HfTiN2O (Cc)

HfTiN2O was built from ZrTiN2O (Cc; itself made from Zr2N2O by substitution) by replacing Zr by Hf.

How was it computed?
PBE: plane-wave DFT, gave the structure
HSE06: hybrid DFT, at the PBE geometry
SevenNet-l3i5: machine-learned potential, relaxed for itself

Computing times, on virtual CPUs of a shared Intel Xeon (Granite Rapids) server
Method | k-points | One run
PBE | 6×6×5 | 1.8 min on 1 CPU
HSE06 | 3×3×3 | 3.5 min on 1 CPU
SevenNet-l3i5 | n/a | under 1 s on 1 CPU
One run is the wall time to compute the 10-atom cell from scratch, at fixed geometry with those k-points, plus any analysis of its bands, orbitals and charges, which differs between methods.

The HSE06 k-mesh misses a band edge, which was reached by a step of 0.18 eV along the PBE bands.

Where are the atoms?
The crystal is monoclinic (Cc). Its primitive cell in POSCAR format:
HfTiN2O
1.0
2.5089 -4.6287 -0.0026
5.2649 -0.0029 -0.0026
-2.729 1.626 4.8086
N O Ti Hf
4 2 2 2
Direct
0.9322 0.0255 0.7286
0.0255 0.9322 0.2286
0.7722 0.531 0.2476
0.531 0.7722 0.7476
0.4236 0.2747 0.2789
0.2747 0.4236 0.7789
0.1318 0.6829 0.426
0.6829 0.1318 0.926
0.3809 0.8451 0.069
0.8451 0.3809 0.569

Hf has 4 N at 2.10 to 2.36 and 2 O at 2.06 to 2.19 Å; Ti has 4 N at 1.86 to 2.12 and 1 O at 2.01 Å.

What is known of its stability?
At 0 K, PBE finds no imaginary vibration at the zone centre.

What does the calculation predict?
Property | Method and value
Band gap (eV) | PBE gives 1.77, HSE06 gives 2.89
Formation energy (eV/atom) | PBE gives −1.974, SevenNet-l3i5 gives −2.068
Volume per atom (Å³) | PBE gives 11.71, SevenNet-l3i5 gives 11.66
Bulk modulus (GPa) | SevenNet-l3i5 gives 207

In PBE the gap is indirect; the valence edge is mainly N p; the conduction edge is mainly Ti d and Hf d.